Orthorhombic Co2RuNi2Si10 from first principles

This crystal was modelled from Co3Ni2Si10 (Immm; itself made from CoSi2 by substitution) by replacing 33.3% of the Co by Ru in an ordered pattern.

Method
Quantum ESPRESSO relaxed the cell in PBE, with GBRV 1.5 ultrasoft PBE pseudopotentials, cutoffs of 45 Ry for the orbitals and 360 Ry for the density, and Gaussian smearing of 0.1 eV. A copy was also relaxed with the machine-learned potential MACE-MPA-0.

Computing times, on virtual CPUs of a shared server
Method | k-points | One run
PBE (Quantum ESPRESSO) | 8×8×8 | 4.9 min on 16 CPUs
r2SCAN+rVV10 (VASP) | 8×8×8 | not given
MACE-MPA-0 | n/a | under 1 s on 1 CPU
One run is the wall time to compute the 15-atom cell from scratch, at fixed geometry with those k-points, plus any analysis of its bands, orbitals and charges, which differs between methods.

The density of states is a broadened average over interpolated bands, and can be 20% or more from the value at the Fermi level itself. The properties listed below are for a state with no moment on Co or Ni.

Properties
Property | PBE | MACE-MPA-0
Formation energy (eV/atom) | −0.397 | −0.421
Volume per atom (Å³) | 13.46 | 13.57
Bulk modulus (GPa) | n/a | 177
Density of states within 0.4 eV of E_F (states/eV per atom) | 0.30 | n/a

It has no band gap in PBE. The tight-binding model GFN1-xTB disagrees on the bulk modulus, giving 126 GPa.

Stability
At 0 K, MACE-MPA-0 finds it unstable, with imaginary vibration in a supercell of 60 atoms (down to 73i cm⁻¹). Its PBE energy of mixing from Co3Ni2Si10 and Ru3Ni2Si10 in the Immm structure is +5 meV/atom.

Structure
The crystal is orthorhombic (Imm2). Its primitive cell in POSCAR format:
Co2RuNi2Si10
1.0
0 -3.811 0
0 0 5.5053
-9.6201 1.9055 -2.7526
Si Ru Co Ni
10 1 2 2
Direct
0.7982 0.0256 0.5964
0.7982 0.5708 0.5964
0.4045 0.6554 0.8089
0.4045 0.1535 0.8089
0.0006 0.2597 0.0012
0.0006 0.7415 0.0012
0.5997 0.8491 0.1995
0.5997 0.3504 0.1995
0.1969 0.4533 0.3938
0.1969 0.9405 0.3938
0.3007 0.3007 0.6014
0.5028 0.5028 0.0056
0.6957 0.6957 0.3914
0.9042 0.9042 0.8084
0.0968 0.0968 0.1937